Orthorhombic NaLiH4N2 from first principles

The starting structure is that of NaH2N (Fddd), with half of the Na replaced by Li in one ordered arrangement.

How was it computed?
PBEsol: plane-wave DFT (VASP), gave the structure
HSEsol: hybrid DFT (VASP), at the PBEsol geometry
PBEsol+D3(BJ): plane-wave DFT (GPAW), at the PBEsol geometry

Computing times, on virtual CPUs of a shared server
Method | k-points | One run
PBEsol (VASP) | 5×5×5 | not given
PBEsol+D3(BJ) (GPAW) | 5×5×5 | 3 min on 2 CPUs
HSEsol (VASP) | 3×3×3 | not given
One run is the wall time to compute the 16-atom cell from scratch, at fixed geometry with those k-points, plus any analysis of its bands, orbitals and charges, which differs between methods.

Where are the atoms?
The crystal is orthorhombic (Fdd2). Its primitive cell in POSCAR format:
NaLiH4N2
1.0
0 4.2181 4.6653
3.6763 0 4.6653
3.6763 4.2181 0
H Li N Na
8 2 4 2
Direct
0.5762 0.0983 0.777
0.0983 0.5762 0.5486
0.5909 0.2675 0.4059
0.2675 0.5909 0.7358
0.8441 0.5142 0.6591
0.5142 0.8441 0.9825
0.473 0.7014 0.6738
0.7014 0.473 0.1517
0.13 0.13 0.87
0.38 0.38 0.12
0.4565 0.0476 0.9794
0.0476 0.4565 0.5164
0.7336 0.2706 0.2024
0.2706 0.7336 0.7935
0.083 0.083 0.417
0.833 0.833 0.167

What is known of its stability?
At 0 K, PBEsol finds it unstable, with imaginary vibration at the zone centre (down to 43i cm⁻¹).

What does the calculation predict?
Property | Method and value
Band gap (eV) | PBEsol gives 2.18, HSEsol gives 3.59, PBEsol+D3(BJ) gives 2.19
Formation energy (eV/atom) | PBEsol gives −0.480
Volume per atom (Å³) | PBEsol gives 9.04
Harmonic-mean electron mass (m_e) | PBEsol gives 0.446, PBEsol+D3(BJ) gives 0.447
Harmonic-mean hole mass (m_e) | PBEsol+D3(BJ) gives 1.16

In PBEsol the gap is direct; the valence edge is mainly N p. The machine-learned potential MACE-MPA-0 has no result, as it relaxes the parent to another structure.